Y2Mn2S7 (Fd-3m)

This crystal was modelled from Y2Mn2O7 (Fd-3m) by replacing O by S.

PBEsol: plane-wave DFT (VASP), gave the structure

Computing times, on virtual CPUs of a shared server
Method | k-points | One run
PBEsol (VASP) | 5×5×5 | 3.6 min on 16 CPUs
r2SCAN (VASP) | 5×5×5 | 8 min on 16 CPUs
One run is the wall time to compute the 22-atom cell from scratch, at fixed geometry with those k-points, plus any analysis of its bands, orbitals and charges, which differs between methods.

The formation energy's elemental references include antiferromagnetic fcc Mn and the S8 molecule. The spins were started parallel, and another order may lie lower.

Cubic, Fd-3m (No. 227, origin choice 1), with a = 11.922 Å
S 8a (0, 0, 0), 48f (0, 0, 0.2939)
Mn 16d (0.1250, 0.1250, 0.6250)
Y 16c (0.1250, 0.1250, 0.1250)

Y has 8 S at 2.58 to 2.92 Å; Mn has 6 S at 2.32 Å.

Method | Formation energy (eV/atom) | Spin moment per atom (μB) | Volume per atom (Å³)
PBEsol | −1.202 | 0.55 | 19.26

It has no band gap in PBEsol.